Trigonal Pt2ZnGe2 from first principles

Pt2ZnGe2 was derived from Pt2ZnGa2 (P-3m1) by replacing Ga by Ge.

Structure relaxed by PBEsol in our DFT code. Relaxed separately: the hybrid HSE06 (our DFT code), the hybrid HISS+SOC (our DFT code) and the machine-learned potential PET-OMat-S.

Computing times, on virtual CPUs of a shared AMD EPYC server
Method | k-points | One run
PBEsol (our DFT code) | 11×11×8 | 31 s on 1 CPU
r2SCAN (our DFT code) | 11×11×8 | 30 s on 1 CPU
TM (VASP) | 11×11×8 | not given
HSE06 (our DFT code) | 9×9×7 | 48 s on 6 CPUs
HISS+SOC (our DFT code) | 9×9×7 | 2 min on 16 CPUs
PET-OMat-S | n/a | under 1 s on 1 CPU
One run is the wall time to compute the 5-atom cell from scratch, at fixed geometry with those k-points, plus any analysis of its bands, orbitals and charges, which differs between methods.

HSE06 tends to make a metal's bands too wide and its moments too large, so a GGA is often nearer to measurement. HISS+SOC tends to make a metal's bands too wide and its moments too large, so a GGA is often nearer to measurement. HISS is a doubly range-separated hybrid on PBE, with exact exchange only at middle range. The density of states is a broadened average over interpolated bands, and can be 20% or more from the value at the Fermi level itself.

Formation energy (eV/atom): PBEsol gives −0.354, HSE06 gives −0.441, PET-OMat-S gives −0.364
Volume per atom (Å³): PBEsol gives 16.60, HSE06 gives 16.83, HISS+SOC gives 16.58, PET-OMat-S gives 17.44
Bulk modulus (GPa): HSE06 gives 136, PET-OMat-S gives 123
Density of states at E_F (states/eV per atom): PBEsol gives 0.44, HSE06 gives 0.25, HISS+SOC gives 0.19
Shear modulus (GPa): HSE06 gives 37, PET-OMat-S gives 28
Debye temperature from elasticity (K): HSE06 gives 231, PET-OMat-S gives 203
Highest phonon at Γ (cm⁻¹): PBEsol gives 207, HSE06 gives 245, PET-OMat-S gives 201

It has no band gap in PBEsol, and the states at the Fermi level are mainly Ge p and Pt d. It has none in HSE06 or HISS+SOC either.

At 0 K, PBEsol finds it unstable against strain.

Trigonal, P-3m1 (No. 164), with a = 4.305 Å, c = 5.174 Å
Zn 1a (0, 0, 0)
Ge 2d (2/3, 1/3, 0.331)
Pt 2d (1/3, 2/3, 0.181)